Relaxed structures: TiTa2W5

In TiTa2W5, every Ti atom was replaced by Al, Cu, Nb or Mo. Each began in the structure of TiTa2W5, and the atoms and the lattice relaxed within its symmetry.

TiTa2W5 (Pm), relaxed in PBEsol:
{"group": "Pm", "cell": {"a": 5.485, "b": 4.492, "c": 5.514, "beta": 109.25}, "sites": [["Ta", "1b", 0.7486, 0.5, 0.2509], ["Ta", "1b", 0.7507, 0.5, 0.7519], ["Ti", "1a", 0.4975, 0, 0.4964], ["W", "1a", 0.0034, 0, 0.5033], ["W", "1a", 0.0036, 0, 0.0043], ["W", "1a", 0.4984, 0, 0.9963], ["W", "1b", 0.2473, 0.5, 0.2478], ["W", "1b", 0.2504, 0.5, 0.7491]]}

TiTa2W5 (Pm), relaxed in HSE06:
{"group": "Pm", "cell": {"a": 5.472, "b": 4.542, "c": 5.531, "beta": 108.73}, "sites": [["Ta", "1b", 0.7469, 0.5, 0.2521], ["Ta", "1b", 0.7519, 0.5, 0.7536], ["Ti", "1a", 0.4976, 0, 0.4941], ["W", "1a", 0.0027, 0, 0.5049], ["W", "1a", 0.0043, 0, 0.0062], ["W", "1a", 0.4995, 0, 0.9951], ["W", "1b", 0.2457, 0.5, 0.246], ["W", "1b", 0.2513, 0.5, 0.7479]]}

TiTa2W5 (Pm), relaxed in HSE03:
{"group": "Pm", "cell": {"a": 5.484, "b": 4.533, "c": 5.537, "beta": 108.86}, "sites": [["Ta", "1b", 0.7472, 0.5, 0.2519], ["Ta", "1b", 0.7518, 0.5, 0.7534], ["Ti", "1a", 0.4975, 0, 0.4944], ["W", "1a", 0.0029, 0, 0.5048], ["W", "1a", 0.0043, 0, 0.006], ["W", "1a", 0.4992, 0, 0.9952], ["W", "1b", 0.2459, 0.5, 0.2463], ["W", "1b", 0.2512, 0.5, 0.748]]}

AlTa2W5 (Pm), relaxed in PBEsol:
{"group": "Pm", "cell": {"a": 5.479, "b": 4.479, "c": 5.5, "beta": 108.29}, "sites": [["Al", "1a", 0.4951, 0, 0.4883], ["Ta", "1b", 0.7421, 0.5, 0.2562], ["Ta", "1b", 0.7571, 0.5, 0.7592], ["W", "1a", 0.0014, 0, 0.5068], ["W", "1a", 0.0097, 0, 0.0108], ["W", "1a", 0.5021, 0, 0.993], ["W", "1b", 0.2383, 0.5, 0.2414], ["W", "1b", 0.2541, 0.5, 0.7442]]}

AlTa2W5 (Pm), relaxed in HSE06:
{"group": "Pm", "cell": {"a": 5.503, "b": 4.498, "c": 5.524, "beta": 108.53}, "sites": [["Al", "1a", 0.4953, 0, 0.4875], ["Ta", "1b", 0.7413, 0.5, 0.2565], ["Ta", "1b", 0.7576, 0.5, 0.76], ["W", "1a", 0.002, 0, 0.5078], ["W", "1a", 0.0092, 0, 0.0107], ["W", "1a", 0.5019, 0, 0.9929], ["W", "1b", 0.2381, 0.5, 0.2412], ["W", "1b", 0.2546, 0.5, 0.7435]]}

AlTa2W5 (Pm), relaxed in HSE03:
{"group": "Pm", "cell": {"a": 5.505, "b": 4.499, "c": 5.526, "beta": 108.51}, "sites": [["Al", "1a", 0.4953, 0, 0.4875], ["Ta", "1b", 0.7414, 0.5, 0.2564], ["Ta", "1b", 0.7577, 0.5, 0.76], ["W", "1a", 0.0021, 0, 0.5078], ["W", "1a", 0.0093, 0, 0.0108], ["W", "1a", 0.5018, 0, 0.9929], ["W", "1b", 0.238, 0.5, 0.2411], ["W", "1b", 0.2545, 0.5, 0.7435]]}

CuTa2W5 (Pm), relaxed in PBEsol:
{"group": "Pm", "cell": {"a": 5.459, "b": 4.465, "c": 5.47, "beta": 109.66}, "sites": [["Cu", "1a", 0.5051, 0, 0.4957], ["Ta", "1b", 0.7428, 0.5, 0.2525], ["Ta", "1b", 0.7491, 0.5, 0.7518], ["W", "1a", 0.0049, 0, 0.0065], ["W", "1a", 0.006, 0, 0.5057], ["W", "1a", 0.4987, 0, 0.9967], ["W", "1b", 0.2427, 0.5, 0.2469], ["W", "1b", 0.2506, 0.5, 0.7441]]}

CuTa2W5 (Pm), relaxed in HSE06:
{"group": "Pm", "cell": {"a": 5.489, "b": 4.478, "c": 5.503, "beta": 109.71}, "sites": [["Cu", "1a", 0.5029, 0, 0.4947], ["Ta", "1b", 0.7432, 0.5, 0.2517], ["Ta", "1b", 0.7491, 0.5, 0.7516], ["W", "1a", 0.0061, 0, 0.5074], ["W", "1a", 0.0063, 0, 0.008], ["W", "1a", 0.4991, 0, 0.9966], ["W", "1b", 0.2428, 0.5, 0.2463], ["W", "1b", 0.2506, 0.5, 0.7438]]}

CuTa2W5 (Pm), relaxed in HSE03:
{"group": "Pm", "cell": {"a": 5.491, "b": 4.482, "c": 5.505, "beta": 109.74}, "sites": [["Cu", "1a", 0.5031, 0, 0.4948], ["Ta", "1b", 0.7431, 0.5, 0.2517], ["Ta", "1b", 0.749, 0.5, 0.7516], ["W", "1a", 0.0062, 0, 0.0078], ["W", "1a", 0.0062, 0, 0.5073], ["W", "1a", 0.4991, 0, 0.9965], ["W", "1b", 0.2428, 0.5, 0.2464], ["W", "1b", 0.2505, 0.5, 0.7438]]}

NbTa2W5 (Pm), relaxed in PBEsol:
{"group": "Pm", "cell": {"a": 5.523, "b": 4.508, "c": 5.539, "beta": 109.4}, "sites": [["Nb", "1a", 0.4982, 0, 0.4976], ["Ta", "1b", 0.7506, 0.5, 0.2493], ["Ta", "1b", 0.7515, 0.5, 0.7517], ["W", "1a", 0.002, 0, 0.0029], ["W", "1a", 0.0025, 0, 0.5028], ["W", "1a", 0.498, 0, 0.997], ["W", "1b", 0.2479, 0.5, 0.248], ["W", "1b", 0.2493, 0.5, 0.7507]]}

NbTa2W5 (Pm), relaxed in HSE06:
{"group": "Pm", "cell": {"a": 5.526, "b": 4.509, "c": 5.597, "beta": 109.44}, "sites": [["Nb", "1a", 0.4982, 0, 0.4965], ["Ta", "1b", 0.7504, 0.5, 0.2494], ["Ta", "1b", 0.7515, 0.5, 0.7521], ["W", "1a", 0.0022, 0, 0.0039], ["W", "1a", 0.0026, 0, 0.5038], ["W", "1a", 0.4982, 0, 0.9961], ["W", "1b", 0.2475, 0.5, 0.2474], ["W", "1b", 0.2494, 0.5, 0.7507]]}

NbTa2W5 (Pm), relaxed in HSE03:
{"group": "Pm", "cell": {"a": 5.532, "b": 4.513, "c": 5.592, "beta": 109.44}, "sites": [["Nb", "1a", 0.4981, 0, 0.4966], ["Ta", "1b", 0.7505, 0.5, 0.2494], ["Ta", "1b", 0.7516, 0.5, 0.7521], ["W", "1a", 0.0022, 0, 0.0039], ["W", "1a", 0.0026, 0, 0.5037], ["W", "1a", 0.4981, 0, 0.9962], ["W", "1b", 0.2475, 0.5, 0.2474], ["W", "1b", 0.2494, 0.5, 0.7507]]}

MoTa2W5 (Pm), relaxed in PBEsol:
{"group": "Pm", "cell": {"a": 5.498, "b": 4.484, "c": 5.522, "beta": 109.53}, "sites": [["Mo", "1a", 0.499, 0, 0.4977], ["Ta", "1b", 0.7487, 0.5, 0.7487], ["Ta", "1b", 0.7506, 0.5, 0.2491], ["W", "1a", 0.0016, 0, 0.0033], ["W", "1a", 0.0018, 0, 0.5033], ["W", "1a", 0.4989, 0, 0.9972], ["W", "1b", 0.2492, 0.5, 0.7506], ["W", "1b", 0.2502, 0.5, 0.2502]]}

MoTa2W5 (Pm), relaxed in HSE06:
{"group": "Pm", "cell": {"a": 5.519, "b": 4.495, "c": 5.538, "beta": 109.46}, "sites": [["Mo", "1a", 0.4987, 0, 0.4971], ["Ta", "1b", 0.7484, 0.5, 0.7484], ["Ta", "1b", 0.7508, 0.5, 0.2488], ["W", "1a", 0.0019, 0, 0.004], ["W", "1a", 0.002, 0, 0.504], ["W", "1a", 0.4987, 0, 0.9966], ["W", "1b", 0.249, 0.5, 0.7506], ["W", "1b", 0.2506, 0.5, 0.2506]]}

MoTa2W5 (Pm), relaxed in HSE03:
{"group": "Pm", "cell": {"a": 5.521, "b": 4.498, "c": 5.54, "beta": 109.46}, "sites": [["Mo", "1a", 0.4986, 0, 0.4971], ["Ta", "1b", 0.7484, 0.5, 0.7484], ["Ta", "1b", 0.7508, 0.5, 0.2488], ["W", "1a", 0.002, 0, 0.0039], ["W", "1a", 0.0021, 0, 0.5039], ["W", "1a", 0.4986, 0, 0.9966], ["W", "1b", 0.249, 0.5, 0.7506], ["W", "1b", 0.2506, 0.5, 0.2505]]}

CuTa2W5 (Pm), held on the lattice of TiTa2W5, relaxed in r2SCAN:
{"group": "Pm", "cell": {"a": 5.502, "b": 4.531, "c": 5.542, "beta": 109.14}, "sites": [["Cu", "1a", 0.5041, 0, 0.4948], ["Ta", "1b", 0.7427, 0.5, 0.2523], ["Ta", "1b", 0.7497, 0.5, 0.7522], ["W", "1a", 0.0058, 0, 0.0078], ["W", "1a", 0.0063, 0, 0.5073], ["W", "1a", 0.4988, 0, 0.9963], ["W", "1b", 0.2419, 0.5, 0.2459], ["W", "1b", 0.2508, 0.5, 0.7433]]}

CuTa2W5 (Pm), held on the lattice of TiTa2W5, relaxed in PBEsol:
{"group": "Pm", "cell": {"a": 5.485, "b": 4.492, "c": 5.514, "beta": 109.25}, "sites": [["Cu", "1a", 0.5046, 0, 0.4949], ["Ta", "1b", 0.7425, 0.5, 0.2528], ["Ta", "1b", 0.75, 0.5, 0.7527], ["W", "1a", 0.0054, 0, 0.0072], ["W", "1a", 0.0062, 0, 0.5064], ["W", "1a", 0.4986, 0, 0.9963], ["W", "1b", 0.2418, 0.5, 0.2461], ["W", "1b", 0.2509, 0.5, 0.7436]]}

CuTa2W5 (Pm), held on the lattice of TiTa2W5, relaxed in HSE06:
{"group": "Pm", "cell": {"a": 5.471, "b": 4.541, "c": 5.533, "beta": 108.73}, "sites": [["Cu", "1a", 0.5021, 0, 0.4936], ["Ta", "1b", 0.743, 0.5, 0.2519], ["Ta", "1b", 0.7502, 0.5, 0.7525], ["W", "1a", 0.0065, 0, 0.5086], ["W", "1a", 0.0065, 0, 0.0087], ["W", "1a", 0.4994, 0, 0.9962], ["W", "1b", 0.2417, 0.5, 0.2452], ["W", "1b", 0.2505, 0.5, 0.7431]]}

CuTa2W5 (Pm), held on the lattice of TiTa2W5, relaxed in HSE03:
{"group": "Pm", "cell": {"a": 5.484, "b": 4.532, "c": 5.538, "beta": 108.86}, "sites": [["Cu", "1a", 0.5023, 0, 0.4937], ["Ta", "1b", 0.7429, 0.5, 0.252], ["Ta", "1b", 0.7501, 0.5, 0.7526], ["W", "1a", 0.0065, 0, 0.5084], ["W", "1a", 0.0066, 0, 0.0086], ["W", "1a", 0.4992, 0, 0.9962], ["W", "1b", 0.2417, 0.5, 0.2453], ["W", "1b", 0.2506, 0.5, 0.7431]]}
